Relaxed structures: AlF3

One point defect at a time was put into AlF3: F vacancy (site 1 of 4); Al vacancy (site 1 of 2); Al vacancy (site 2 of 2). The perfect cell has 24 atoms. Its lattice was held, and the atoms relaxed.

A neutral F vacancy (site 1 of 4) in AlF3 (Cmcm), 24-atom cell, spin-polarized, relaxed in PBEsol (GPAW):
23
Lattice="3.491 -6.0218 0 3.491 6.0218 0 0 0 7.1581" pbc="T T T"
Al 1.75 -3.018 0.038
Al 3.492 -0.006 0.005
Al 1.748 3.008 0.005
F 3.497 -3.487 0.199
F 4.798 1.247 0.153
F 2.22 1.27 0.247
F 5.341 -2.718 1.79
F 3.588 -0.286 1.79
F 2.22 1.27 3.332
F 3.497 -3.487 3.38
F 4.798 1.247 3.426
Al 1.75 -3.018 3.541
Al 3.492 -0.006 3.574
Al 1.748 3.008 3.574
F 2.181 -1.258 3.662
F 3.495 3.48 3.713
F 4.762 -1.28 3.836
F 1.882 -3.169 5.369
F 3.403 0.265 5.369
F 1.651 2.723 5.369
F 4.762 -1.28 6.901
F 3.495 3.48 7.024
F 2.181 -1.258 7.075

A neutral Al vacancy (site 1 of 2) in AlF3 (Cmcm), 24-atom cell, spin-polarized, relaxed in PBEsol (GPAW):
{"group": "C2/m", "cell": {"a": 12.044, "b": 6.982, "c": 7.158, "beta": 90.0}, "sites": [["Al", "2b", 0, 0.5, 0], ["Al", "4e", 0.25, 0.25, 0], ["Al", "4f", 0.25, 0.25, 0.5], ["F", "4i", 0.039, 0.5, 0.2362], ["F", "4i", 0.1948, 0, 0.5262], ["F", "4i", 0.2131, 0, 0.9768], ["F", "8j", 0.105, 0.3122, 0.9601], ["F", "8j", 0.113, 0.3577, 0.5391], ["F", "8j", 0.2245, 0.2366, 0.2513]]}

A neutral Al vacancy (site 2 of 2) in AlF3 (Cmcm), 24-atom cell, spin-polarized, relaxed in PBEsol (GPAW):
23
Lattice="3.491 -6.0218 0 3.491 6.0218 0 0 0 7.1581" pbc="T T T"
Al 1.746 -3.011 0
Al 3.491 0 0
F 4.819 1.242 0.015
Al 1.746 3.011 0
F 3.481 -3.434 0.357
F 2.256 1.284 0.363
F 5.536 -2.484 1.66
F 3.681 -0.262 1.794
F 4.924 3.073 1.794
F 2.495 1.497 3.248
F 3.542 -3.13 3.254
Al 1.746 -3.011 3.579
F 1.997 -1.146 3.593
Al 3.491 0 3.579
F 4.985 1.146 3.565
F 4.487 -1.497 3.91
F 3.44 3.13 3.904
F 2.059 -3.073 5.364
F 3.301 0.262 5.364
F 1.446 2.484 5.498
F 4.726 -1.284 6.795
F 3.501 3.434 6.801
F 2.163 -1.242 7.144
